Crystal record: Ti2Nb2N3 (C2/m)

This crystal was modelled from Ti2V2N3 (C2/m) by replacing V by Nb.

Method
Structure relaxed by r2SCAN in our DFT code. Relaxed separately: PBEsol (our DFT code).

Computing times, on virtual CPUs of a shared AMD EPYC server
Method | k-points | One run
r2SCAN (our DFT code) | 12×12×7 | 1.8 min on 1 CPU
PBEsol (our DFT code) | 12×12×7 | 67 s on 1 CPU
rSCAN (VASP) | 12×12×7 | not given
HSE06 (our DFT code) | 10×10×6 | 1.8 min on 6 CPUs
HISS (our DFT code) | 10×10×6 | 2.1 min on 6 CPUs
One run is the wall time to compute the 7-atom cell from scratch, at fixed geometry with those k-points, plus any analysis of its bands, orbitals and charges, which differs between methods.

The resistivity is only the part that phonons cause in a perfect, ordered crystal, by the Boltzmann equation with harmonic phonons and no thermal expansion. In tests, half of 74 compounds measured 1.1 to 2 times r2SCAN's value, or 1.2 to 2.1 times PBEsol's, in part from their defects. A quarter measured more, carbides often several times as much, and a few about a third less than was computed. With a mean free path under about 3 nm a real metal's resistivity begins to saturate. That is left out, and may be why PBEsol puts titanium's and vanadium's about 25% high. Vanadium's is 60% high in r2SCAN, which makes its coupling too strong. The mean over directions is the inverse of the mean conductivity, and is near a polycrystal's value.

Structure
The crystal is monoclinic (C2/m). Its primitive cell in POSCAR format:
Ti2Nb2N3
1.0
5.0355 -1.5059 0.2099
5.0355 1.5059 0.2099
-1.0664 0 5.1575
N Ti Nb
3 2 2
Direct
0 0 0
0.2479 0.2479 0.7606
0.7521 0.7521 0.2394
0.3723 0.3723 0.1153
0.6277 0.6277 0.8847
0.1233 0.1233 0.3752
0.8767 0.8767 0.6248

Properties
Method | Formation energy (eV/atom) | Volume per atom (Å³) | Resistivity from phonons at 300 K (mean over directions), in μΩ cm | Bulk modulus (GPa)
r2SCAN | −1.459 | 11.27 | 49.7 | n/a
PBEsol | −1.473 | 11.07 | 39.9 | 263

It has no band gap in r2SCAN, and the states at the Fermi level are mainly Nb d and Ti d. It has none in HSE06 or HISS either.

Stability
At 0 K, r2SCAN finds no imaginary vibration in a supercell of 350 atoms.